Relaxed structures: MgZn3O4

In MgZn3O4 at 5 GPa, every Zn atom was replaced by Cu, Cd or Sn. Each began in the structure of MgZn3O4, and the atoms and the lattice relaxed at 5 GPa within its symmetry.

MgCu3O4 (Cm), at 5 GPa, relaxed in PBEsol (VASP):
{"group": "Cm", "cell": {"a": 11.63, "b": 3.154, "c": 5.344, "beta": 116.61}, "sites": [["Cu", "2a", 0.0087, 0.5, 0.8329], ["Cu", "2a", 0.2524, 0.5, 0.428], ["Cu", "2a", 0.2535, 0, 0.9159], ["Mg", "2a", 0.4972, 0.5, 0.3255], ["O", "2a", 0.1853, 0, 0.5174], ["O", "2a", 0.19, 0.5, 0.0263], ["O", "2a", 0.4365, 0.5, 0.6123], ["O", "2a", 0.437, 0, 0.1024]]}

MgCd3O4 (Cm), at 5 GPa, relaxed in PBEsol (VASP):
{"group": "Cm", "cell": {"a": 12.586, "b": 3.45, "c": 6.039, "beta": 117.98}, "sites": [["Cd", "2a", 0.2434, 0.5, 0.4131], ["Cd", "2a", 0.2604, 0, 0.9195], ["Cd", "2a", 0.4975, 0, 0.829], ["Mg", "2a", 0.4985, 0.5, 0.3344], ["O", "2a", 0.1739, 0, 0.5164], ["O", "2a", 0.1916, 0.5, 0.0211], ["O", "2a", 0.439, 0.5, 0.5817], ["O", "2a", 0.4563, 0, 0.1455]]}

MgSn3O4 (Cm), at 5 GPa, relaxed in PBEsol (VASP):
{"group": "Cm", "cell": {"a": 13.213, "b": 3.231, "c": 6.473, "beta": 118.99}, "sites": [["Mg", "2a", 0.4878, 0.5, 0.3435], ["O", "2a", 0.0509, 0, 0.6868], ["O", "2a", 0.1231, 0, 0.2939], ["O", "2a", 0.1953, 0.5, 0.0406], ["O", "2a", 0.3966, 0, 0.2428], ["Sn", "2a", 0.006, 0.5, 0.8413], ["Sn", "2a", 0.2445, 0.5, 0.4094], ["Sn", "2a", 0.2564, 0, 0.9025]]}
